Relaxed structures: TiSi

Shear strain was applied to TiSi between [010] and [100]. The strain is the decrease of the right angle between them, in hundredths of a radian. Only the atoms relaxed in the strained cells.

TiSi (Pnma), +1.2% shear strain between [010] and [100], relaxed in PBE (Quantum ESPRESSO):
{"group": "P2_1/c", "cell": {"a": 3.648, "b": 5.007, "c": 6.531, "beta": 90.69}, "sites": [["Si", "4e", 0.2497, 0.6458, 0.9559], ["Ti", "4e", 0.2503, 0.1288, 0.8239]]}

TiSi (Pnma), +2.4% shear strain between [010] and [100], relaxed in PBE (Quantum ESPRESSO):
{"group": "P2_1/c", "cell": {"a": 3.648, "b": 5.007, "c": 6.531, "beta": 91.38}, "sites": [["Si", "4e", 0.2494, 0.6457, 0.9559], ["Ti", "4e", 0.2507, 0.1287, 0.824]]}

TiSi (Pnma), +3.6% shear strain between [010] and [100], relaxed in PBE (Quantum ESPRESSO):
{"group": "P2_1/c", "cell": {"a": 3.649, "b": 5.007, "c": 6.532, "beta": 92.06}, "sites": [["Si", "4e", 0.2491, 0.6455, 0.9559], ["Ti", "4e", 0.2511, 0.1284, 0.8241]]}
